Co2WTeO8 (P2)

This crystal was derived from Co2WMoO8 (P2; itself made from CoMoO4 by substitution) by replacing Mo by Te.

How was it computed?
Structure relaxed by PBE in the program VASP. Also run on that structure: r2SCAN+rVV10 (VASP). Relaxed separately: the machine-learned potential SevenNet-l3i5.

Computing times, on virtual CPUs of a shared server
Method | k-points | One run
PBE (VASP) | 7×5×6 | 2 min on 12 CPUs
r2SCAN+rVV10 (VASP) | 7×5×6 | 10 min on 12 CPUs
SevenNet-l3i5 | n/a | 1.4 s on 1 CPU
One run is the wall time to compute the 12-atom cell from scratch, at fixed geometry with those k-points, plus any analysis of its bands, orbitals and charges, which differs between methods.

Spin-orbit coupling is left out of the properties listed below, though the crystal holds Te and W. The spins were started parallel, and another order may lie lower.

What does the calculation predict?
Property | Method and value
Band gap (eV) | PBE gives 0.00, r2SCAN+rVV10 gives 0.57
Formation energy (eV/atom) | PBE gives −1.281
Spin moment per atom (μB) | PBE gives 0.50, r2SCAN+rVV10 gives 0.50
Volume per atom (Å³) | PBE gives 11.20, SevenNet-l3i5 gives 11.46
Bulk modulus (GPa) | SevenNet-l3i5 gives 132

It has no band gap in PBE.

What is known of its stability?
At 0 K, SevenNet-l3i5 finds no imaginary vibration in a supercell of 48 atoms.

Where are the atoms?
The crystal is monoclinic (P2). Its primitive cell in extended XYZ format, in Å:
12
Lattice="4.6614 0 0.0605 0 5.7228 0 -0.0023 0 5.0402" pbc="T T T"
O 3.455 3.51 0.877
O 1.204 3.51 4.224
O 1.221 2.141 1.782
O 3.438 2.141 3.319
O 3.623 5.095 3.456
O 1.036 5.095 1.644
O 1.027 0.62 4.141
O 3.632 0.62 0.96
Co 2.331 2.056 0.03
Co 2.33 3.758 2.55
Te 0 4.773 0
W -0.001 1.019 2.52

Co has 6 O at 2.02 to 2.15 Å; Te has 6 O at 1.93 to 2.08 Å; W has 6 O at 1.82 to 2.13 Å.